Crystal record: LuFeTe3 (Pm-3m)

LuFeTe3 was built from LaFeS3 (Pm-3m; itself made from LaFeO3 by substitution) by replacing S by Te, then replacing La by Lu.

The geometry is from PBE (GPAW, 550 eV cutoff) under symmetry constraints. Values from the machine-learned potential PET-OMat-S and LDA (VASP) follow a separate relaxation.

Computing times, on virtual CPUs of a shared server
Method | k-points | One run
PBE (GPAW) | 7×7×7 | 2.1 min on 2 CPUs
LDA (VASP) | 7×7×7 | not given
PET-OMat-S | n/a | under 1 s on 1 CPU
One run is the wall time to compute the 5-atom cell from scratch, at fixed geometry with those k-points, plus any analysis of its bands, orbitals and charges, which differs between methods.

A machine-learned potential finds that this structure, once disturbed, distorts and gains at least 476 meV per atom. The density of states is a broadened average over interpolated bands, and can be 20% or more from the value at the Fermi level itself. In a related crystal, the spin moment per atom still moved on a denser k-mesh. The spins were started parallel, and another order may lie lower.

The crystal is cubic (Pm-3m). Its primitive cell in POSCAR format:
LuFeTe3
1.0
5.1468 0 0
0 5.1468 0
0 0 5.1468
Te Fe Lu
3 1 1
Direct
0.5 0.5 0
0.5 0 0.5
0 0.5 0.5
0.5 0.5 0.5
0 0 0

Formation energy (eV/atom): PBE gives 0.008, PET-OMat-S gives −0.011
Spin moment per atom (μB): PBE gives 0.54, LDA gives 0.33
Volume per atom (Å³): PBE gives 27.27, PET-OMat-S gives 27.28
Density of states at E_F (states/eV per atom): PBE gives 1.27, LDA gives 1.35

It has no band gap in PBE, and the states at the Fermi level are mainly Fe d and Te p.

At 0 K, PET-OMat-S finds it unstable, with imaginary vibration at the zone centre (down to 112i cm⁻¹).